Relaxed structures: In3GaAsSb3

In In3GaAsSb3, every Ga atom was replaced by B or Al. Each began in the structure of In3GaAsSb3, and the atoms and the lattice relaxed within its symmetry.

In3BAsSb3 (R3m), relaxed in PBEsol (our DFT code):
{"group": "R3m", "cell": {"a": 4.298, "c": 43.024}, "sites": [["As", "3a", 0, 0, 0.9408], ["B", "3a", 0, 0, 0.7477], ["In", "3a", 0, 0, 0.0014], ["In", "3a", 0, 0, 0.2533], ["In", "3a", 0, 0, 0.4944], ["Sb", "3a", 0, 0, 0.1881], ["Sb", "3a", 0, 0, 0.4291], ["Sb", "3a", 0, 0, 0.6951]]}

In3BAsSb3 (R3m), relaxed in HSE06 (our DFT code):
{"group": "R3m", "cell": {"a": 4.32, "c": 43.114}, "sites": [["As", "3a", 0, 0, 0.0592], ["B", "3a", 0, 0, 0.2527], ["In", "3a", 0, 0, 0.5052], ["In", "3a", 0, 0, 0.7467], ["In", "3a", 0, 0, 0.9984], ["Sb", "3a", 0, 0, 0.3053], ["Sb", "3a", 0, 0, 0.5706], ["Sb", "3a", 0, 0, 0.8119]]}

In3AlAsSb3 (R3m), relaxed in r2SCAN (our DFT code):
{"group": "R3m", "cell": {"a": 4.49, "c": 44.032}, "sites": [["Al", "3a", 0, 0, 0.7491], ["As", "3a", 0, 0, 0.9383], ["In", "3a", 0, 0, 0.2534], ["In", "3a", 0, 0, 0.4989], ["In", "3a", 0, 0, 0.9983], ["Sb", "3a", 0, 0, 0.189], ["Sb", "3a", 0, 0, 0.4345], ["Sb", "3a", 0, 0, 0.6885]]}

In3AlAsSb3 (R3m), relaxed in PBEsol (our DFT code):
{"group": "R3m", "cell": {"a": 4.469, "c": 43.819}, "sites": [["Al", "3a", 0, 0, 0.2509], ["As", "3a", 0, 0, 0.0618], ["In", "3a", 0, 0, 0.0017], ["In", "3a", 0, 0, 0.5011], ["In", "3a", 0, 0, 0.7465], ["Sb", "3a", 0, 0, 0.3115], ["Sb", "3a", 0, 0, 0.5655], ["Sb", "3a", 0, 0, 0.8109]]}

In3AlAsSb3 (R3m), relaxed in HSE06 (our DFT code):
{"group": "R3m", "cell": {"a": 4.485, "c": 43.983}, "sites": [["Al", "3a", 0, 0, 0.2509], ["As", "3a", 0, 0, 0.0617], ["In", "3a", 0, 0, 0.0016], ["In", "3a", 0, 0, 0.5011], ["In", "3a", 0, 0, 0.7466], ["Sb", "3a", 0, 0, 0.3115], ["Sb", "3a", 0, 0, 0.5655], ["Sb", "3a", 0, 0, 0.8111]]}

In3AlAsSb3 (R3m), relaxed in HISS (our DFT code):
{"group": "R3m", "cell": {"a": 4.456, "c": 43.709}, "sites": [["Al", "3a", 0, 0, 0.7491], ["As", "3a", 0, 0, 0.9383], ["In", "3a", 0, 0, 0.2533], ["In", "3a", 0, 0, 0.499], ["In", "3a", 0, 0, 0.9984], ["Sb", "3a", 0, 0, 0.189], ["Sb", "3a", 0, 0, 0.4346], ["Sb", "3a", 0, 0, 0.6883]]}

In3AlAsSb3 (R3m), relaxed in LDA (CP2K):
{"group": "R3m", "cell": {"a": 4.433, "c": 43.451}, "sites": [["Al", "3a", 0, 0, 0.7492], ["As", "3a", 0, 0, 0.9382], ["In", "3a", 0, 0, 0.2534], ["In", "3a", 0, 0, 0.4989], ["In", "3a", 0, 0, 0.9984], ["Sb", "3a", 0, 0, 0.189], ["Sb", "3a", 0, 0, 0.4345], ["Sb", "3a", 0, 0, 0.6885]]}
